Computed properties of Ge4SnSe5 (R-3m)

This crystal was derived from Pb4SnSe5 (R3m; itself made from Pb4SnS4Te by substitution) by replacing Pb by Ge.

We optimised the atoms and lattice with plane-wave PBE in VASP, keeping the symmetry. For comparison we relaxed it with the machine-learned potential MACE-MPA-0.

Computing times, on virtual CPUs of a shared server
Method | k-points | Work | Runs | Total CPU time
PBE (VASP) | 7×7×7 or 9×9×9 | 3 cells of 10 atoms, relaxed | 24 | 1.8 h
r2SCAN (VASP) | 7×7×7 or 9×9×9 | 3 cells of 10 atoms, fixed geometry | 13 | 5.8 h
MACE-MPA-0 | n/a | 3 cells of 10 atoms, relaxed, some with phonons and elastic constants | 60 | under 20 s
This crystal was computed as one of a series. A total includes any relaxation, mostly from another method's geometry, and further runs for band edges, spin states, other properties or references, whose cells and meshes can differ.

A machine-learned potential finds that this structure, once disturbed, distorts and gains at least 20 meV per atom.

{"space_group": "R-3m (No. 166, hexagonal axes)", "abc_angstrom": [4.055, 4.055, 49.888], "angles": [90, 90, 120], "sites": [["Se", "6c", 0, 0, 0.1019], ["Se", "3b", 0, 0, 0.5], ["Se", "6c", 0, 0, 0.296], ["Sn", "3a", 0, 0, 0], ["Ge", "6c", 0, 0, 0.403], ["Ge", "6c", 0, 0, 0.199]]}

Sn has 6 Se at 2.99 Å; Ge has 6 Se at 2.84 Å.

Property | Method and value
Formation energy (eV/atom) | PBE gives −0.251, MACE-MPA-0 gives −0.259
Volume per atom (Å³) | PBE gives 23.68, MACE-MPA-0 gives 23.58
Bulk modulus (GPa) | MACE-MPA-0 gives 59

It has no band gap in PBE.

At 0 K, MACE-MPA-0 finds it unstable, with imaginary vibration at the zone centre (down to 31i cm⁻¹).